Computed properties of V2W3Sn (Cmmm)

This crystal was derived from V5Sn (Cmmm) by replacing 60% of the V by W in an ordered pattern.

How was it computed?
Structure relaxed by r2SCAN in the program VASP. Also run on that structure: TM (VASP). Relaxed separately: PBEsol (VASP) and the machine-learned potential PET-MAD-S 1.6.

Computing times, on virtual CPUs of a shared Intel Xeon server
Method | k-points | One run
r2SCAN (VASP) | 9×9×12 | not given
r2SCAN (GPAW) | 9×9×12 | 6.8 min on 8 CPUs
PBEsol (VASP) | 9×9×12 | not given
TM (VASP) | 9×9×12 | not given
PET-MAD-S 1.6 | n/a | under 1 s on 1 CPU
One run is the wall time to compute the 6-atom cell from scratch, at fixed geometry with those k-points, plus any analysis of its bands, orbitals and charges, which differs between methods.

TM is Tao and Mo's meta-GGA, which comes from an expansion of the density matrix. The density of states is a broadened average over interpolated bands, and can be 20% or more from the value at the Fermi level itself.

Where are the atoms?
The crystal is orthorhombic (Cmmm). Its primitive cell in extended XYZ format, in Å:
6
Lattice="2.1855 -6.5351 0 2.1855 6.5351 0 0 0 3.2911" pbc="T T T"
W 0 0 0
W 2.186 -2.293 0
W 2.186 2.293 0
V 2.186 -4.399 1.646
V 2.186 4.399 1.646
Sn 2.186 0 1.646

What does the calculation predict?
Method | Formation energy (eV/atom) | Volume per atom (Å³) | Bulk modulus (GPa) | Density of states within 0.4 eV of E_F (states/eV per atom)
r2SCAN | 0.219 | 15.67 | n/a | 0.62
PBEsol | 0.202 | 15.39 | n/a | 0.68
PET-MAD-S 1.6 | 0.215 | 15.69 | 215 | n/a
TM | n/a | n/a | n/a | 0.67

It has no band gap in r2SCAN, and the states at the Fermi level are mainly W d and V d.

What is known of its stability?
At 0 K, PET-MAD-S 1.6 finds no imaginary vibration in a supercell of 12 atoms. In r2SCAN it is unstable against its elements.